Crystal record: ZrAgIn (F-43m)

ZrAgIn was built from ZrAuIn (F-43m) by replacing Au by Ag.

Structure relaxed by r2SCAN in our DFT code. Also run on that structure: RPA@r2SCAN (VASP). Relaxed separately: the hybrid HSE06 (our DFT code) and PBEsol (VASP).

Computing times, on virtual CPUs of a shared AMD EPYC server
Method | k-points | One run
r2SCAN (our DFT code) | 10×10×10 | 27 s on 1 CPU
r2SCAN (GPAW) | 10×10×10 | not given
PBEsol (VASP) | 10×10×10 | not given
SCAN (GPAW) | 10×10×10 | not given
HSE06 (our DFT code) | 10×10×10 | 51 s on 6 CPUs
HSEsol (our DFT code) | 10×10×10 | 48 s on 6 CPUs
RPA@r2SCAN (VASP) | n/a | not given
One run is the wall time to compute the 3-atom cell from scratch, at fixed geometry with those k-points, plus any analysis of its bands, orbitals and charges, which differs between methods. The RPA's time for a cell covers about twenty starts of its program, on the primitive cell and several k-meshes, which count as one run.

The RPA's numerical error is about 5 meV per atom in a crystal with a clear gap and 15 in one without, or at times three times that, so it doesn't resolve smaller differences.

The crystal is cubic (F-43m). Its primitive cell in fractional coordinates:
a, b, c = 4.575, 4.575, 4.575 Å; α, β, γ = 60°, 60°, 60°
Zr 0 0 0
In 0.5 0.5 0.5
Ag 0.75 0.75 0.75

At 0 K, r2SCAN finds no imaginary vibration at the zone centre.

Property | r2SCAN | HSE06 | PBEsol | RPA@r2SCAN
Band gap (eV) | 0.12 | 0.12 | 0.00 | n/a
Formation energy (eV/atom) | −0.159 | −0.113 | −0.129 | −0.091
Volume per atom (Å³) | 22.58 | 22.54 | 21.99 | n/a
Bulk modulus (GPa) | n/a | 99 | 103 | n/a
Shear modulus (GPa) | n/a | 46 | 44 | n/a
Debye temperature from elasticity (K) | n/a | 287 | 280 | n/a
Highest TO phonon at Γ (cm⁻¹) | 185 | 187 | 190 | n/a

GAM in the program VASP disagrees on the formation energy, giving 0.441 eV/atom. SCAN in the program GPAW disagrees on the formation energy, giving −0.284 eV/atom.